Relaxed structures: TmPd2Sn

Films of TmPd2Sn with (110) faces were cut to different thicknesses. Each has the bulk's composition, and bare surfaces. The in-plane lattice was held at the bulk's, and all atoms relaxed.

TmPd2Sn (Fm-3m), spin-polarized, relaxed in OFR2 (VASP):
{"group": "Fm-3m", "cell": {"a": 6.679}, "sites": [["Pd", "8c", 0.25, 0.25, 0.25], ["Sn", "4b", 0, 0, 0.5], ["Tm", "4a", 0, 0, 0]]}

The (110) surface of TmPd2Sn (Fm-3m), 4.7 Å film, spin-polarized, relaxed in PBEsol (our DFT code):
8
Lattice="4.7147 0 0 0 6.6675 0 0 0 15.3574" pbc="T T F"
Tm 2.357 3.334 6.18
Sn 2.357 0 6.642
Pd 0 1.438 6.786
Pd 0 5.23 6.786
Pd 2.357 1.896 8.571
Pd 2.357 4.771 8.571
Sn 0 3.334 8.715
Tm 0 0 9.178
